Relaxed structures: Zr2Fe

In Zr2Fe, every Fe atom was replaced by Al, Ni or Cu. Each began in the structure of Zr2Fe, and the atoms and the lattice relaxed within its symmetry.

Zr2Cu (I4/mcm), relaxed in PBEsol (Quantum ESPRESSO):
{"group": "I4/mcm", "cell": {"a": 6.672, "c": 4.935}, "sites": [["Cu", "4a", 0, 0, 0.25], ["Zr", "8h", 0.1579, 0.3421, 0]]}

Zr2Al (I4/mcm), held on the lattice of Zr2Fe, relaxed in PBEsol (Quantum ESPRESSO):
{"group": "I4/mcm", "cell": {"a": 6.177, "c": 5.642}, "sites": [["Al", "4a", 0, 0, 0.25], ["Zr", "8h", 0.1483, 0.3517, 0.5]]}
